Relaxed structures: Ge2SSe

In Ge2SSe, a fraction x of the Se atoms was replaced by Te. Every composition used one cell of 8 atoms with 2 of these sites, and the atoms and the lattice relaxed.

Ge4S2TeSe (Pm), relaxed in rVV10:
{"group": "Pm", "cell": {"a": 4.59, "b": 3.923, "c": 11.123, "beta": 91.01}, "sites": [["Ge", "1a", 0.6198, 0, 0.3582], ["Ge", "1a", 0.8425, 0, 0.8932], ["Ge", "1b", 0.1416, 0.5, 0.1138], ["Ge", "1b", 0.4166, 0.5, 0.6444], ["S", "1a", 0.4865, 0, 0.1417], ["S", "1b", 0.5004, 0.5, 0.8628], ["Se", "1b", 0.0005, 0.5, 0.3408], ["Te", "1a", 0.9921, 0, 0.6451]]}

Ge2STe (P21/m), relaxed in rVV10:
{"group": "P2_1/m", "cell": {"a": 4.502, "b": 4.031, "c": 11.666, "beta": 100.4}, "sites": [["Ge", "2e", 0.2103, 0.75, 0.1087], ["Ge", "2e", 0.2656, 0.75, 0.656], ["S", "2e", 0.4355, 0.75, 0.8704], ["Te", "2e", 0.1778, 0.75, 0.3548]]}
